Computed properties of Li2AsPSe4 (P1)

Li2AsPSe4 was modelled from LiAsSe2 (Cc) by replacing 50% of the As by P in an ordered pattern.

VASP relaxed the cell in PBE, with PBE PAW potentials (Li_sv, P, As, Se), a 520 eV cutoff, Gaussian smearing of 0.02 eV. A copy was also relaxed with the machine-learned potential PET-MAD-S 1.6.

Computing times, on virtual CPUs of a shared server
Method | k-points | One run
PBE (VASP) | 6×6×5 | not given
B3PW91 (PySCF) | 3×3×3 | 3.4 h on 1 CPU
PET-MAD-S 1.6 | n/a | under 1 s on 1 CPU
One run is the wall time to compute the 8-atom cell from scratch, at fixed geometry with those k-points, plus any analysis of its bands, orbitals and charges, which differs between methods.

The formation energy's elemental references include orthorhombic P. In PBE, the conduction edge lies off the points of symmetry and was only roughly located, which at times puts the electron mass 10% or more off. In PBE, the valence edge lies off the points of symmetry and was only roughly located, which at times puts the hole mass 10% or more off.

Property | PBE | PET-MAD-S 1.6
Band gap (eV) | 0.65 | n/a
Formation energy (eV/atom) | −0.543 | −0.614
Volume per atom (Å³) | 22.40 | 22.35
Bulk modulus (GPa) | 19 | 21
Harmonic-mean electron mass (m_e) | 0.337 | n/a
Harmonic-mean hole mass (m_e) | 0.57 | n/a
Shear modulus (GPa) | 14 | 15
Debye temperature from elasticity (K) | 216 | 223

In PBE the gap is indirect; the valence edge is mainly Se p; the conduction edge is mainly As p and Se p.

At 0 K, PBE finds no imaginary vibration at the zone centre.

The crystal is triclinic (P1). Its primitive cell in extended XYZ format, in Å:
8
Lattice="6.2376 -2.8459 0.0442 6.1884 2.7335 0.0085 -2.156 -0.0144 5.1614" pbc="T T T"
Li 5.128 -1.331 2.649
Li 6.19 1.241 0.042
P 7.951 1.047 4.389
As 2.835 1.503 1.747
Se 8.762 1.098 1.173
Se 7.661 -1.251 3.874
Se 3.877 -1.524 5.106
Se 5.045 1.438 2.561

Li has 6 Se at 2.76 to 2.97 Å; As has 3 Se at 2.36 to 2.54 Å; P has 3 Se at 2.24 to 2.37 Å.